Trigonal In2GaYN4 from first principles

In2GaYN4 was modelled from In2GaAlN4 (P3m1; itself made from In3GaN4 by substitution) by rearranging the Al and In atoms into a pattern of space group P3m1, then replacing Al by Y.

Structure relaxed by PBEsol in the program VASP. Also run on that structure: the hybrid PBE0@PBE (GPAW). Relaxed separately: the machine-learned potential PET-MAD-S 1.6.

Computing times, on virtual CPUs of a shared server
Method | k-points | One run
PBEsol (VASP) | 8×8×1 | not given
LAK (VASP) | 8×8×1 | not given
PBE0@PBE (GPAW) | 5×5×1 | 3 min on 6 CPUs
PET-MAD-S 1.6 | n/a | under 1 s on 1 CPU
One run is the wall time to compute the 16-atom cell from scratch, at fixed geometry with those k-points, plus any analysis of its bands, orbitals and charges, which differs between methods.

Property | PBEsol | PBE0@PBE | PET-MAD-S 1.6
Band gap (eV) | 0.43 | 1.89 | n/a
Formation energy (eV/atom) | −0.492 | n/a | −0.576
Volume per atom (Å³) | 15.04 | n/a | 15.19
Bulk modulus (GPa) | n/a | n/a | 137

In PBEsol the gap is direct; the valence edge is mainly N p. The tight-binding model GFN1-xTB has no result, as it failed a test of convergence.

At 0 K, PET-MAD-S 1.6 finds no imaginary vibration in a supercell of 64 atoms.

The crystal is trigonal, P3m1 (No. 156), with a = 3.506 Å, c = 22.600 Å. Its sites are N 1b (1/3, 2/3, 0.9559), 1b (1/3, 2/3, 0.4660), 1b (1/3, 2/3, 0.7200), 1b (1/3, 2/3, 0.2275), 1a (0, 0, 0.8483), 1a (0, 0, 0.3573), 1a (0, 0, 0.5927), 1a (0, 0, 0.0898); Y 1a (0, 0, 0.9894), 1b (1/3, 2/3, 0.1271); In 1a (0, 0, 0.4969), 1b (1/3, 2/3, 0.6243), 1a (0, 0, 0.7516), 1a (0, 0, 0.2607); Ga 1b (1/3, 2/3, 0.8712), 1b (1/3, 2/3, 0.3805).